Relaxed structures: ZnIn2

In ZnIn2, one In atom in 16 was replaced by Ge, Ag or Tl. All runs used one cell of 24 atoms, in which the atoms and the lattice relaxed.

ZnIn2 (Fm-3m), relaxed in r2SCAN+SOC:
{"group": "Fm-3m", "cell": {"a": 6.537}, "sites": [["In", "8c", 0.25, 0.25, 0.25], ["Zn", "4a", 0, 0, 0]]}

Ge substituting for In in ZnIn2 (Fm-3m), 1 in 16, relaxed in r2SCAN:
{"group": "F-43m", "cell": {"a": 13.033}, "sites": [["Ge", "4a", 0, 0, 0], ["In", "4b", 0, 0, 0.5], ["In", "4c", 0.25, 0.25, 0.25], ["In", "4d", 0.25, 0.25, 0.75], ["In", "24f", 0, 0, 0.2505], ["In", "24g", 0.0016, 0.25, 0.25], ["Zn", "16e", 0.1202, 0.1202, 0.1202], ["Zn", "16e", 0.1252, 0.1252, 0.6252]]}

Ge substituting for In in ZnIn2 (Fm-3m), 1 in 16, relaxed in PBEsol:
{"group": "F-43m", "cell": {"a": 12.961}, "sites": [["Ge", "4a", 0, 0, 0], ["In", "4b", 0, 0, 0.5], ["In", "4c", 0.25, 0.25, 0.25], ["In", "4d", 0.25, 0.25, 0.75], ["In", "24f", 0, 0, 0.2503], ["In", "24g", 0.0016, 0.25, 0.25], ["Zn", "16e", 0.1202, 0.1202, 0.1202], ["Zn", "16e", 0.1251, 0.1251, 0.6251]]}

Ge substituting for In in ZnIn2 (Fm-3m), 1 in 16, relaxed in r2SCAN+SOC:
{"group": "F-43m", "cell": {"a": 13.022}, "sites": [["Ge", "4a", 0, 0, 0], ["In", "4b", 0, 0, 0.5], ["In", "4c", 0.25, 0.25, 0.25], ["In", "4d", 0.25, 0.25, 0.75], ["In", "24f", 0, 0, 0.2506], ["In", "24g", 0.0015, 0.25, 0.25], ["Zn", "16e", 0.1202, 0.1202, 0.1202], ["Zn", "16e", 0.1252, 0.1252, 0.6252]]}

Ag substituting for In in ZnIn2 (Fm-3m), 1 in 16, relaxed in r2SCAN:
{"group": "F-43m", "cell": {"a": 13.015}, "sites": [["Ag", "4a", 0, 0, 0], ["In", "4b", 0, 0, 0.5], ["In", "4c", 0.25, 0.25, 0.25], ["In", "4d", 0.25, 0.25, 0.75], ["In", "24f", 0, 0, 0.2438], ["In", "24g", 0.0008, 0.25, 0.25], ["Zn", "16e", 0.1231, 0.1231, 0.1231], ["Zn", "16e", 0.124, 0.124, 0.624]]}

Ag substituting for In in ZnIn2 (Fm-3m), 1 in 16, relaxed in PBEsol:
{"group": "F-43m", "cell": {"a": 12.932}, "sites": [["Ag", "4a", 0, 0, 0], ["In", "4b", 0, 0, 0.5], ["In", "4c", 0.25, 0.25, 0.25], ["In", "4d", 0.25, 0.25, 0.75], ["In", "24f", 0, 0, 0.2439], ["In", "24g", 0.0006, 0.25, 0.25], ["Zn", "16e", 0.1228, 0.1228, 0.1228], ["Zn", "16e", 0.1239, 0.1239, 0.6239]]}

Ag substituting for In in ZnIn2 (Fm-3m), 1 in 16, relaxed in r2SCAN+SOC:
{"group": "F-43m", "cell": {"a": 13.004}, "sites": [["Ag", "4a", 0, 0, 0], ["In", "4b", 0, 0, 0.5], ["In", "4c", 0.25, 0.25, 0.25], ["In", "4d", 0.25, 0.25, 0.75], ["In", "24f", 0, 0, 0.2438], ["In", "24g", 0.0006, 0.25, 0.25], ["Zn", "16e", 0.1232, 0.1232, 0.1232], ["Zn", "16e", 0.124, 0.124, 0.624]]}

Tl substituting for In in ZnIn2 (Fm-3m), 1 in 16, relaxed in r2SCAN:
{"group": "F-43m", "cell": {"a": 13.116}, "sites": [["In", "4b", 0, 0, 0.5], ["In", "4c", 0.25, 0.25, 0.25], ["In", "4d", 0.25, 0.25, 0.75], ["In", "24f", 0, 0, 0.2514], ["In", "24g", 0.0003, 0.25, 0.75], ["Tl", "4a", 0, 0, 0], ["Zn", "16e", 0.125, 0.125, 0.625], ["Zn", "16e", 0.1266, 0.1266, 0.1266]]}

Tl substituting for In in ZnIn2 (Fm-3m), 1 in 16, relaxed in PBEsol:
{"group": "F-43m", "cell": {"a": 13.036}, "sites": [["In", "4b", 0, 0, 0.5], ["In", "4c", 0.25, 0.25, 0.25], ["In", "4d", 0.25, 0.25, 0.75], ["In", "24f", 0, 0, 0.251], ["In", "24g", 0.0003, 0.25, 0.75], ["Tl", "4a", 0, 0, 0], ["Zn", "16e", 0.125, 0.125, 0.625], ["Zn", "16e", 0.1265, 0.1265, 0.1265]]}

Tl substituting for In in ZnIn2 (Fm-3m), 1 in 16, relaxed in r2SCAN+SOC:
{"group": "F-43m", "cell": {"a": 13.099}, "sites": [["In", "4b", 0, 0, 0.5], ["In", "4c", 0.25, 0.25, 0.25], ["In", "4d", 0.25, 0.25, 0.75], ["In", "24f", 0, 0, 0.2513], ["In", "24g", 0.0001, 0.25, 0.75], ["Tl", "4a", 0, 0, 0], ["Zn", "16e", 0.1251, 0.1251, 0.6251], ["Zn", "16e", 0.1263, 0.1263, 0.1263]]}
